Relaxed structures: ScAl3N4

One point defect at a time was put into ScAl3N4: N vacancy (next to 4 Al and 2 Sc); N vacancy (next to 6 Al). The perfect cell has 32 atoms. Its lattice was held, and the atoms relaxed.

A neutral N vacancy (next to 4 Al and 2 Sc) in ScAl3N4 (Pm-3m), 32-atom cell, spin-polarized, relaxed in PBE (VASP):
{"group": "I4/mmm", "cell": {"a": 8.437, "c": 8.437}, "sites": [["Al", "8f", 0.25, 0.25, 0.25], ["Al", "8i", 0, 0.2635, 0], ["Al", "8j", 0, 0.2404, 0.5], ["N", "2b", 0, 0, 0.5], ["N", "4c", 0, 0.5, 0], ["N", "8h", 0.2427, 0.2427, 0.5], ["N", "16n", 0, 0.2496, 0.2437], ["Sc", "4d", 0, 0.5, 0.25], ["Sc", "4e", 0, 0, 0.2285]]}

A neutral N vacancy (next to 6 Al) in ScAl3N4 (Pm-3m), 32-atom cell, relaxed in PBE (VASP):
{"group": "Im-3m", "cell": {"a": 8.437}, "sites": [["Al", "12d", 0, 0.25, 0.5], ["Al", "12e", 0, 0, 0.2579], ["N", "6b", 0, 0, 0.5], ["N", "24h", 0, 0.2493, 0.2493], ["Sc", "8c", 0.25, 0.25, 0.25]]}
